Relaxed structures: Pt4GeSi

In Pt4GeSi at 6 GPa, every Pt atom was replaced by Ni or Pd. Each began in the structure of Pt4GeSi, and the atoms and the lattice relaxed at 6 GPa within its symmetry.

Ni4GeSi (C2/m), at 6 GPa, relaxed in PBEsol:
{"group": "C2/m", "cell": {"a": 6.663, "b": 3.586, "c": 6.698, "beta": 114.12}, "sites": [["Ge", "2a", 0, 0, 0], ["Ni", "4i", 0.1242, 0.5, 0.8655], ["Ni", "4i", 0.1264, 0, 0.381], ["Si", "2d", 0, 0.5, 0.5]]}

Pd4GeSi (C2/m), at 6 GPa, relaxed in PBEsol:
{"group": "C2/m", "cell": {"a": 7.079, "b": 3.9, "c": 7.113, "beta": 112.62}, "sites": [["Ge", "2a", 0, 0, 0], ["Pd", "4i", 0.1245, 0.5, 0.8662], ["Pd", "4i", 0.1259, 0, 0.3814], ["Si", "2d", 0, 0.5, 0.5]]}
